Relaxed structures: MnTeMoO6

One point defect at a time was put into a sheet of MnTeMoO6: O vacancy (site 3 of 3); Mo vacancy; Mn vacancy. The perfect cell has 36 atoms. Its lattice was held, and the atoms relaxed.

A sheet of MnTeMoO6, spin-polarized, relaxed in HSE06:
36
Lattice="-5.3183 -5.0839 0 5.3183 -5.0839 0 0 0 20.7436" pbc="T T F"
O -1.078 -8.444 6.52
O 1.078 -6.808 6.52
O -1.078 -3.36 6.52
O 1.078 -1.724 6.52
Mo 0 -7.626 7.53
Mo 0 -2.542 7.53
Te -2.659 -5.084 8.126
Te 2.659 -5.084 8.126
O 0.987 -8.911 8.445
O -0.987 -6.341 8.445
O 0.987 -3.827 8.445
O -0.987 -1.257 8.445
O -3.574 -6.165 9.362
O 1.745 -6.165 9.362
O -1.745 -4.002 9.362
O 3.574 -4.002 9.362
Mn 0 -5.084 10.134
Mn 0 0 10.134
Mn -2.659 -2.542 10.61
Mn 2.659 -2.542 10.61
O 0.915 -8.707 11.382
O -0.915 -6.544 11.382
O 0.915 -3.624 11.382
O -0.915 -1.46 11.382
O -3.646 -6.369 12.298
O 1.672 -6.369 12.298
O -1.672 -3.799 12.298
O 3.646 -3.799 12.298
Te 0 -7.626 12.618
Te 0 -2.542 12.618
Mo -2.659 -5.084 13.213
Mo 2.659 -5.084 13.213
O -1.581 -5.902 14.223
O 3.737 -5.902 14.223
O -3.737 -4.266 14.223
O 1.581 -4.266 14.223

A sheet of MnTeMoO6, spin-polarized, relaxed in r2SCAN+rVV10:
36
Lattice="-5.2959 -5.0635 0 5.2959 -5.0635 0 0 0 20.7436" pbc="T T F"
O -1.104 -8.398 6.556
O 1.104 -6.792 6.556
O -1.104 -3.335 6.556
O 1.104 -1.729 6.556
Mo 0 -7.595 7.579
Mo 0 -2.532 7.579
Te -2.648 -5.063 8.123
Te 2.648 -5.063 8.123
O 0.967 -8.902 8.5
O -0.967 -6.289 8.5
O 0.967 -3.838 8.5
O -0.967 -1.225 8.5
O -3.564 -6.164 9.366
O 1.732 -6.164 9.366
O -1.732 -3.963 9.366
O 3.564 -3.963 9.366
Mn 0 -5.063 10.14
Mn 0 0 10.14
Mn -2.648 -2.532 10.604
Mn 2.648 -2.532 10.604
O 0.916 -8.696 11.377
O -0.916 -6.494 11.377
O 0.916 -3.633 11.377
O -0.916 -1.431 11.377
O -3.615 -6.37 12.244
O 1.681 -6.37 12.244
O -1.681 -3.757 12.244
O 3.615 -3.757 12.244
Te 0 -7.595 12.62
Te 0 -2.532 12.62
Mo -2.648 -5.063 13.165
Mo 2.648 -5.063 13.165
O -1.544 -5.866 14.187
O 3.752 -5.866 14.187
O -3.752 -4.26 14.187
O 1.544 -4.26 14.187

A neutral O vacancy (site 3 of 3) in a sheet of MnTeMoO6, 36-atom cell, spin-polarized, relaxed in HSE06:
35
Lattice="-5.3183 -5.0839 0 5.3183 -5.0839 0 0 0 20.7436" pbc="T T F"
O -1.2 -8.363 6.435
O 1.002 -6.837 6.532
O -1.052 -3.412 6.557
O 1.163 -1.8 6.618
Mo -0.112 -7.663 7.493
Mo 0.029 -2.611 7.583
Te -2.698 -5.079 8.098
Te 2.576 -5.277 8.304
O 0.953 -8.946 8.376
O -0.958 -6.326 8.496
O -0.917 -1.34 8.517
O 0.922 -3.898 8.594
O -3.556 -6.148 9.383
O -1.828 -3.965 9.357
O 3.612 -4.006 9.351
Mn 0.009 -10.153 10.083
Mn -0.131 -4.971 10.163
Mn -2.631 -7.639 10.529
Mn -2.61 -2.526 10.637
O 0.925 -8.655 11.322
O -0.922 -6.499 11.376
O 0.944 -3.598 11.393
O -0.892 -1.427 11.403
O 1.713 -6.317 12.155
O -3.631 -6.349 12.316
O -1.643 -3.793 12.267
O 3.691 -3.75 12.322
Te 0.025 -7.588 12.577
Te 0.049 -2.501 12.629
Mo -2.621 -5.066 13.206
Mo 2.683 -5.071 13.154
O -1.549 -5.874 14.229
O 3.718 -5.927 14.178
O 1.574 -4.302 14.169
O -3.696 -4.223 14.198

A neutral O vacancy (site 3 of 3) in a sheet of MnTeMoO6, 36-atom cell, spin-polarized, relaxed in PBEsol:
35
Lattice="-5.3036 -5.037 0 5.3036 -5.037 0 0 0 20.7436" pbc="T T F"
O -1.237 -8.231 6.466
O -1.066 -3.382 6.577
O 1.059 -6.774 6.668
O 1.217 -1.777 6.664
Mo -0.132 -7.604 7.584
Mo 0.038 -2.589 7.621
Te -2.693 -5.057 8.091
Te 2.558 -5.25 8.327
O 0.899 -8.947 8.418
O -0.877 -1.285 8.549
O -0.934 -6.235 8.591
O 0.892 -3.904 8.641
O 3.625 -3.913 9.35
O -3.548 -6.133 9.42
O -1.829 -3.882 9.365
Mn -5.294 -5.029 10.077
Mn -0.165 -4.906 10.174
Mn -2.616 -7.572 10.563
Mn -2.613 -2.487 10.617
O 0.917 -8.591 11.266
O -0.941 -6.381 11.393
O 0.947 -3.608 11.374
O -0.896 -1.382 11.364
O 1.734 -6.299 12.092
O -3.581 -6.337 12.249
O -1.655 -3.726 12.204
O 3.641 -3.678 12.259
Te 0.041 -7.519 12.582
Te 0.038 -2.482 12.628
Mo -2.59 -5.042 13.144
Mo 2.666 -5.02 13.1
O 3.741 -5.87 14.128
O 1.523 -4.264 14.128
O -3.713 -4.2 14.127
O -1.499 -5.833 14.198

A neutral O vacancy (site 3 of 3) in a sheet of MnTeMoO6, 36-atom cell, spin-polarized, relaxed in r2SCAN:
35
Lattice="-5.3223 -5.0781 0 5.3223 -5.0781 0 0 0 20.7436" pbc="T T F"
O -1.251 -8.329 6.46
O 1.015 -6.853 6.564
O -1.061 -3.397 6.567
O 1.197 -1.801 6.63
Mo -0.129 -7.665 7.531
Mo 0.042 -2.607 7.603
Te -2.699 -5.078 8.095
Te 2.58 -5.283 8.318
O 0.932 -8.977 8.401
O -0.936 -6.299 8.546
O -0.888 -1.315 8.546
O 0.918 -3.915 8.622
O -3.55 -6.16 9.394
O 3.626 -3.978 9.35
O -1.832 -3.939 9.36
Mn -5.305 -5.066 10.084
Mn -0.142 -4.962 10.168
Mn -2.629 -7.632 10.547
Mn -2.615 -2.507 10.62
O 0.922 -8.653 11.303
O -0.928 -6.465 11.387
O 0.942 -3.614 11.388
O -0.891 -1.407 11.392
O 1.729 -6.33 12.118
O -1.656 -3.764 12.232
O -3.611 -6.368 12.27
O 3.672 -3.72 12.291
Te 0.032 -7.579 12.58
Te 0.045 -2.499 12.628
Mo 2.68 -5.063 13.13
Mo -2.616 -5.068 13.171
O -1.529 -5.862 14.215
O 3.736 -5.911 14.164
O 1.544 -4.31 14.154
O -3.724 -4.238 14.167

A neutral O vacancy (site 3 of 3) in a sheet of MnTeMoO6, 36-atom cell, spin-polarized, relaxed in r2SCAN+rVV10:
35
Lattice="-5.2959 -5.0635 0 5.2959 -5.0635 0 0 0 20.7436" pbc="T T F"
O -1.28 -8.302 6.486
O 0.998 -6.842 6.596
O -1.064 -3.391 6.584
O 1.192 -1.794 6.645
Mo -0.148 -7.658 7.56
Mo 0.042 -2.604 7.621
Te -2.683 -5.072 8.094
Te 2.565 -5.277 8.324
O 0.927 -8.971 8.408
O -0.931 -6.287 8.582
O 0.918 -3.912 8.635
O -0.885 -1.318 8.571
O 3.621 -3.957 9.333
O -3.536 -6.154 9.393
O -1.821 -3.925 9.356
Mn -5.271 -5.053 10.096
Mn -0.146 -4.945 10.186
Mn -2.608 -7.611 10.542
Mn 2.691 -7.544 10.592
O 0.922 -8.618 11.291
O -0.936 -6.433 11.407
O 0.947 -3.602 11.387
O -0.894 -1.39 11.396
O 1.713 -6.307 12.101
O -3.594 -6.347 12.248
O -1.637 -3.749 12.204
O 3.661 -3.71 12.272
Te 0.04 -7.555 12.584
Te 0.044 -2.489 12.627
Mo -2.59 -5.055 13.144
Mo 2.669 -5.046 13.113
O 1.534 -4.291 14.137
O -3.701 -4.221 14.134
O 3.721 -5.897 14.15
O -1.507 -5.844 14.198

A neutral Mo vacancy in a sheet of MnTeMoO6, 36-atom cell, spin-polarized, relaxed in HSE06 (doubtful: the result may have an error that comes from the set-up or the analysis):
35
Lattice="-5.3183 -5.0839 0 5.3183 -5.0839 0 0 0 20.7436" pbc="T T F"
O -1.142 -3.278 6.542
O 1.142 -1.805 6.542
O -1.116 -8.365 6.551
O 1.116 -6.887 6.551
Mo 0 -2.542 7.541
Mo 0 -7.626 7.579
Te 2.659 -5.084 8.002
Te -2.659 -5.084 8.313
O 0.908 -3.937 8.388
O -0.908 -1.146 8.388
O 0.896 -8.985 8.505
O -0.896 -6.266 8.505
O 1.848 -6.261 9.227
O 3.47 -3.907 9.227
O -3.459 -6.287 9.529
O -1.86 -3.881 9.529
Mn 0.225 -5.165 10.187
Mn 5.094 -5.003 10.187
Mn -2.512 -7.635 10.715
Mn 2.512 -7.616 10.715
O 0.979 -3.534 11.248
O -0.979 -1.55 11.248
O 1.059 -8.847 11.332
O -1.059 -6.404 11.332
O 1.511 -6.501 11.776
O 3.807 -3.667 11.776
O -3.656 -6.397 12.321
O -1.662 -3.771 12.321
Te 0 -7.626 12.441
Te 0 -2.542 12.485
Mo -2.659 -5.084 13.187
O -1.571 -5.875 14.207
O -3.747 -4.293 14.207
O 3.206 -5.318 14.81
O 2.112 -4.85 14.81

A neutral Mo vacancy in a sheet of MnTeMoO6, 36-atom cell, spin-polarized, relaxed in PBEsol (doubtful: the result may have an error that comes from the set-up or the analysis):
35
Lattice="-5.3036 -5.037 0 5.3036 -5.037 0 0 0 20.7436" pbc="T T F"
O -1.136 -8.299 6.584
O 1.136 -6.812 6.584
O -1.174 -3.231 6.653
O 1.174 -1.806 6.653
Mo 0 -7.556 7.627
Mo 0 -2.519 7.67
Te 2.652 -5.037 7.988
Te -2.652 -5.037 8.305
O 0.884 -3.96 8.482
O -0.884 -1.077 8.482
O 0.872 -8.925 8.566
O -0.872 -6.186 8.566
O 1.841 -6.253 9.231
O 3.463 -3.821 9.231
O -3.484 -6.256 9.529
O -1.82 -3.818 9.529
Mn 0.259 -5.175 10.232
Mn 5.044 -4.899 10.232
Mn -2.523 -7.557 10.687
Mn 2.523 -7.554 10.687
O 0.949 -3.564 11.234
O -0.949 -1.473 11.234
O 1.091 -8.835 11.359
O -1.091 -6.276 11.359
O 1.459 -6.411 11.706
O 3.845 -3.663 11.706
O -3.57 -6.44 12.285
O -1.734 -3.634 12.285
Te 0 -7.556 12.464
Te 0 -2.519 12.492
Mo -2.652 -5.037 13.119
O -1.49 -5.751 14.153
O -3.814 -4.323 14.153
O 3.217 -5.252 14.578
O 2.087 -4.822 14.578

A neutral Mo vacancy in a sheet of MnTeMoO6, 36-atom cell, spin-polarized, relaxed in r2SCAN (doubtful: the result may have an error that comes from the set-up or the analysis):
35
Lattice="-5.3223 -5.0781 0 5.3223 -5.0781 0 0 0 20.7436" pbc="T T F"
O -1.13 -8.353 6.578
O 1.13 -6.881 6.578
O -1.167 -3.252 6.62
O 1.167 -1.826 6.62
Mo 0 -7.617 7.62
Mo 0 -2.539 7.633
Te 2.661 -5.078 8.014
Te -2.661 -5.078 8.324
O 0.894 -3.971 8.462
O -0.894 -1.107 8.462
O 0.888 -8.985 8.561
O -0.888 -6.249 8.561
O 1.855 -6.279 9.241
O 3.468 -3.877 9.241
O -3.484 -6.286 9.541
O -1.838 -3.87 9.541
Mn 0.239 -5.19 10.232
Mn 5.083 -4.967 10.232
Mn -2.528 -7.623 10.716
Mn 2.528 -7.611 10.716
O 0.956 -3.563 11.265
O -0.956 -1.516 11.265
O 1.079 -8.872 11.371
O -1.079 -6.362 11.371
O 1.481 -6.475 11.755
O 3.842 -3.681 11.755
O -3.617 -6.449 12.314
O -1.705 -3.707 12.314
Te 0 -7.617 12.471
Te 0 -2.539 12.513
Mo -2.661 -5.078 13.167
O -1.526 -5.818 14.2
O -3.796 -4.338 14.2
O 3.216 -5.311 14.386
O 2.106 -4.845 14.386

A neutral Mo vacancy in a sheet of MnTeMoO6, 36-atom cell, spin-polarized, relaxed in r2SCAN+rVV10 (doubtful: the result may have an error that comes from the set-up or the analysis):
35
Lattice="-5.2959 -5.0635 0 5.2959 -5.0635 0 0 0 20.7436" pbc="T T F"
O -1.128 -8.332 6.598
O 1.128 -6.858 6.598
O -1.173 -3.237 6.655
O 1.173 -1.827 6.655
Mo 0 -7.595 7.642
Mo 0 -2.532 7.669
Te 2.648 -5.063 8.021
Te -2.648 -5.063 8.329
O 0.888 -3.97 8.488
O -0.888 -1.094 8.488
O 0.887 -8.96 8.585
O -0.887 -6.231 8.585
O 1.843 -6.271 9.244
O 3.453 -3.855 9.244
O -3.479 -6.27 9.545
O -1.816 -3.856 9.545
Mn 0.236 -5.179 10.25
Mn 5.06 -4.948 10.25
Mn -2.522 -7.602 10.713
Mn 2.522 -7.588 10.713
O 0.952 -3.556 11.272
O -0.952 -1.507 11.272
O 1.087 -8.856 11.388
O -1.087 -6.334 11.388
O 1.467 -6.451 11.748
O 3.829 -3.676 11.748
O -3.6 -6.437 12.305
O -1.696 -3.69 12.305
Te 0 -7.595 12.48
Te 0 -2.532 12.523
Mo -2.648 -5.063 13.152
O -1.508 -5.795 14.187
O 3.195 -5.316 14.225
O 2.101 -4.811 14.225
O -3.788 -4.332 14.187

A neutral Mn vacancy in a sheet of MnTeMoO6, 36-atom cell, spin-polarized, relaxed in HSE06:
35
Lattice="-5.3183 -5.0839 0 5.3183 -5.0839 0 0 0 20.7436" pbc="T T F"
O 1.084 -1.492 6.538
O -0.965 -8.554 6.646
O 1.262 -7.062 6.559
O -1.177 -2.916 6.743
Mo 0.09 -7.656 7.61
Mo 0.082 -2.265 7.65
Te -2.573 -5.042 8.225
Te 2.57 -4.984 8.202
O -0.999 -6.306 8.253
O 0.969 -3.744 8.318
O 0.831 -8.957 8.745
O -0.847 -0.957 8.677
O 1.576 -6.138 9.223
O -3.56 -6.282 9.296
O -1.678 -4.154 9.541
O 3.346 -3.895 9.594
Mn 0.019 -10.128 10.089
Mn 0.016 -5.145 10.156
Mn 2.612 -2.568 10.772
O -0.946 -6.838 11.145
O 0.922 -3.485 11.22
O -0.767 -1.181 11.349
O 0.817 -9.049 11.446
O -3.376 -6.42 12.081
O 1.413 -6.326 12.169
O -1.535 -3.7 12.307
O 3.483 -3.835 12.411
Te -0.004 -7.765 12.523
Te -0.046 -2.43 12.508
Mo -2.544 -5.057 13.06
Mo 2.501 -5.204 13.168
O -1.439 -5.907 14.01
O 3.543 -6.186 14.087
O -3.672 -4.415 14.133
O 1.456 -4.43 14.24

A neutral Mn vacancy in a sheet of MnTeMoO6, 36-atom cell, spin-polarized, relaxed in PBEsol:
35
Lattice="-5.3036 -5.037 0 5.3036 -5.037 0 0 0 20.7436" pbc="T T F"
O 1.127 -1.522 6.549
O 1.283 -7.063 6.602
O -1.015 -8.534 6.715
O -1.202 -2.924 6.84
Mo 0.073 -7.614 7.667
Mo 0.124 -2.275 7.708
Te -2.612 -4.963 8.219
Te 2.618 -5.025 8.205
O -0.947 -6.189 8.258
O 0.935 -3.794 8.395
O -0.843 -0.974 8.724
O 0.859 -8.903 8.799
O -3.588 -6.291 9.253
O 1.57 -6.126 9.304
O -1.693 -4.152 9.619
O 3.417 -3.862 9.556
Mn 0.006 -5.083 10.035
Mn 0.003 -10.027 10.162
Mn 2.6 -2.54 10.721
O -0.908 -6.679 11.064
O 0.871 -3.506 11.168
O -0.816 -1.118 11.392
O 0.849 -8.963 11.475
O -3.427 -6.368 12.038
O 1.512 -6.282 12.124
O 3.481 -3.704 12.34
O -1.643 -3.571 12.293
Te 0.001 -7.604 12.52
Te -0.043 -2.424 12.526
Mo -2.616 -4.97 13.004
Mo 2.562 -5.126 13.116
O -1.44 -5.84 13.904
O 3.633 -6.067 14.085
O -3.731 -4.368 14.145
O 1.459 -4.358 14.169

A neutral Mn vacancy in a sheet of MnTeMoO6, 36-atom cell, spin-polarized, relaxed in r2SCAN:
35
Lattice="-5.3223 -5.0781 0 5.3223 -5.0781 0 0 0 20.7436" pbc="T T F"
O 1.124 -1.576 6.533
O 1.3 -7.091 6.564
O -0.966 -8.565 6.684
O -1.192 -2.952 6.82
Mo 0.114 -7.656 7.639
Mo 0.115 -2.298 7.694
Te -2.576 -5.031 8.234
Te 2.612 -5.03 8.2
O -0.955 -6.268 8.264
O 0.954 -3.803 8.398
O -0.837 -0.957 8.687
O 0.863 -8.964 8.779
O 1.607 -6.184 9.24
O -3.577 -6.325 9.261
O -1.698 -4.197 9.615
O 3.389 -3.91 9.584
Mn 0.018 -10.106 10.124
Mn 0.041 -5.148 10.123
Mn 2.609 -2.562 10.735
O -0.923 -6.799 11.091
O 0.887 -3.505 11.224
O -0.795 -1.146 11.366
O 0.841 -9.031 11.475
O -3.402 -6.398 12.031
O 1.433 -6.294 12.104
O -1.62 -3.591 12.317
O 3.485 -3.766 12.381
Te -0.003 -7.703 12.518
Te -0.057 -2.417 12.524
Mo -2.597 -5.011 13.016
Mo 2.497 -5.156 13.127
O -1.43 -5.865 13.923
O 3.529 -6.132 14.087
O -3.729 -4.444 14.148
O 1.408 -4.386 14.184

A neutral Mn vacancy in a sheet of MnTeMoO6, 36-atom cell, spin-polarized, relaxed in r2SCAN+rVV10:
35
Lattice="-5.2959 -5.0635 0 5.2959 -5.0635 0 0 0 20.7436" pbc="T T F"
O 1.138 -1.617 6.54
O 1.318 -7.093 6.566
O -0.949 -8.559 6.733
O -1.192 -2.962 6.89
Mo 0.141 -7.631 7.664
Mo 0.143 -2.309 7.729
Te -2.554 -5.011 8.247
Te 2.626 -5.046 8.198
O -0.932 -6.238 8.26
O 0.957 -3.821 8.439
O -0.821 -0.955 8.703
O 0.882 -8.941 8.811
O -3.563 -6.335 9.24
O 1.612 -6.213 9.222
O 3.38 -3.923 9.596
O -1.696 -4.218 9.665
Mn 0.022 -10.067 10.146
Mn 0.069 -5.151 10.133
Mn 2.589 -2.558 10.713
O -0.911 -6.796 11.054
O 0.863 -3.493 11.234
O -0.815 -1.111 11.379
O 0.857 -9.001 11.5
O -3.402 -6.366 11.984
O 1.413 -6.24 12.053
O -1.667 -3.502 12.319
O 3.469 -3.72 12.384
Te -0.008 -7.654 12.517
Te -0.07 -2.391 12.53
Mo -2.619 -4.964 12.964
Mo 2.47 -5.118 13.101
O -1.406 -5.821 13.816
O 3.479 -6.104 14.072
O -3.733 -4.464 14.144
O 1.365 -4.357 14.149
